Relaxed structures: CaAuBi

Hydrostatic pressure was applied to CaAuBi. The atoms and the lattice relaxed at each pressure.

CaAuBi (P63/mmc), unstable to distortion according to a learned potential, relaxed in WC (GPAW):
{"group": "P6_3/mmc", "cell": {"a": 4.774, "c": 8.079}, "sites": [["Au", "2c", "1/3", "2/3", 0.25], ["Bi", "2d", "1/3", "2/3", 0.75], ["Ca", "2a", 0, 0, 0]]}

CaAuBi (P63/mmc), unstable to distortion according to a learned potential, relaxed in BEEF-vdW (VASP):
{"group": "P6_3/mmc", "cell": {"a": 4.902, "c": 8.368}, "sites": [["Au", "2c", "1/3", "2/3", 0.25], ["Bi", "2d", "1/3", "2/3", 0.75], ["Ca", "2a", 0, 0, 0]]}

CaAuBi (P63/mmc), unstable to distortion according to a learned potential, relaxed in r2SCAN+D3(BJ)-ATM (our DFT code):
{"group": "P6_3/mmc", "cell": {"a": 4.773, "c": 8.146}, "sites": [["Au", "2c", "1/3", "2/3", 0.25], ["Bi", "2d", "1/3", "2/3", 0.75], ["Ca", "2a", 0, 0, 0]]}

CaAuBi (P63/mmc), at 2 GPa, relaxed in r2SCAN (our DFT code):
{"group": "P6_3/mmc", "cell": {"a": 4.756, "c": 8.026}, "sites": [["Au", "2c", "1/3", "2/3", 0.25], ["Bi", "2d", "1/3", "2/3", 0.75], ["Ca", "2a", 0, 0, 0]]}

CaAuBi (P63/mmc), at 2 GPa, relaxed in PBEsol (VASP):
{"group": "P6_3/mmc", "cell": {"a": 4.737, "c": 7.799}, "sites": [["Au", "2c", "1/3", "2/3", 0.25], ["Bi", "2d", "1/3", "2/3", 0.75], ["Ca", "2a", 0, 0, 0]]}

CaAuBi (P63/mmc), at 2 GPa, relaxed in WC (GPAW):
{"group": "P6_3/mmc", "cell": {"a": 4.747, "c": 7.824}, "sites": [["Au", "2c", "1/3", "2/3", 0.25], ["Bi", "2d", "1/3", "2/3", 0.75], ["Ca", "2a", 0, 0, 0]]}

CaAuBi (P63/mmc), at 2 GPa, relaxed in BEEF-vdW (VASP):
{"group": "P6_3/mmc", "cell": {"a": 4.861, "c": 8.077}, "sites": [["Au", "2c", "1/3", "2/3", 0.25], ["Bi", "2d", "1/3", "2/3", 0.75], ["Ca", "2a", 0, 0, 0]]}

CaAuBi (P63/mmc), at 2 GPa, relaxed in r2SCAN+D3(BJ)-ATM (our DFT code):
{"group": "P6_3/mmc", "cell": {"a": 4.744, "c": 7.919}, "sites": [["Au", "2c", "1/3", "2/3", 0.25], ["Bi", "2d", "1/3", "2/3", 0.75], ["Ca", "2a", 0, 0, 0]]}

CaAuBi (P63/mmc), at 4 GPa, relaxed in r2SCAN (our DFT code):
{"group": "P6_3/mmc", "cell": {"a": 4.731, "c": 7.823}, "sites": [["Au", "2c", "1/3", "2/3", 0.25], ["Bi", "2d", "1/3", "2/3", 0.75], ["Ca", "2a", 0, 0, 0]]}

CaAuBi (P63/mmc), at 4 GPa, relaxed in PBEsol (VASP):
{"group": "P6_3/mmc", "cell": {"a": 4.722, "c": 7.536}, "sites": [["Au", "2c", "1/3", "2/3", 0.25], ["Bi", "2d", "1/3", "2/3", 0.75], ["Ca", "2a", 0, 0, 0]]}

CaAuBi (P63/mmc), at 4 GPa, relaxed in WC (GPAW):
{"group": "P6_3/mmc", "cell": {"a": 4.733, "c": 7.555}, "sites": [["Au", "2c", "1/3", "2/3", 0.25], ["Bi", "2d", "1/3", "2/3", 0.75], ["Ca", "2a", 0, 0, 0]]}

CaAuBi (P63/mmc), at 4 GPa, relaxed in BEEF-vdW (VASP):
{"group": "P6_3/mmc", "cell": {"a": 4.832, "c": 7.817}, "sites": [["Au", "2c", "1/3", "2/3", 0.25], ["Bi", "2d", "1/3", "2/3", 0.75], ["Ca", "2a", 0, 0, 0]]}

CaAuBi (P63/mmc), at 4 GPa, relaxed in r2SCAN+D3(BJ)-ATM (our DFT code):
{"group": "P6_3/mmc", "cell": {"a": 4.72, "c": 7.724}, "sites": [["Au", "2c", "1/3", "2/3", 0.25], ["Bi", "2d", "1/3", "2/3", 0.75], ["Ca", "2a", 0, 0, 0]]}

CaAuBi (P63/mmc), at 8 GPa, relaxed in r2SCAN (our DFT code):
{"group": "P6_3/mmc", "cell": {"a": 4.694, "c": 7.462}, "sites": [["Au", "2c", "1/3", "2/3", 0.25], ["Bi", "2d", "1/3", "2/3", 0.75], ["Ca", "2a", 0, 0, 0]]}

CaAuBi (P63/mmc), at 8 GPa, relaxed in PBEsol (VASP) (doubtful: it relaxed to a cell whose proportions differ from the given one's by over 8%):
{"group": "P6_3/mmc", "cell": {"a": 4.742, "c": 6.944}, "sites": [["Au", "2c", "1/3", "2/3", 0.25], ["Bi", "2d", "1/3", "2/3", 0.75], ["Ca", "2a", 0, 0, 0]]}

CaAuBi (P63/mmc), at 8 GPa, relaxed in WC (GPAW) (doubtful: it relaxed to a cell whose proportions differ from the given one's by over 8%):
{"group": "P6_3/mmc", "cell": {"a": 4.75, "c": 6.973}, "sites": [["Au", "2c", "1/3", "2/3", 0.25], ["Bi", "2d", "1/3", "2/3", 0.75], ["Ca", "2a", 0, 0, 0]]}

CaAuBi (P63/mmc), at 8 GPa, relaxed in BEEF-vdW (VASP) (doubtful: it relaxed to a cell whose proportions differ from the given one's by over 8%):
{"group": "P6_3/mmc", "cell": {"a": 4.846, "c": 7.118}, "sites": [["Au", "2c", "1/3", "2/3", 0.25], ["Bi", "2d", "1/3", "2/3", 0.75], ["Ca", "2a", 0, 0, 0]]}

CaAuBi (P63/mmc), at 8 GPa, relaxed in r2SCAN+D3(BJ)-ATM (our DFT code):
{"group": "P6_3/mmc", "cell": {"a": 4.685, "c": 7.377}, "sites": [["Au", "2c", "1/3", "2/3", 0.25], ["Bi", "2d", "1/3", "2/3", 0.75], ["Ca", "2a", 0, 0, 0]]}
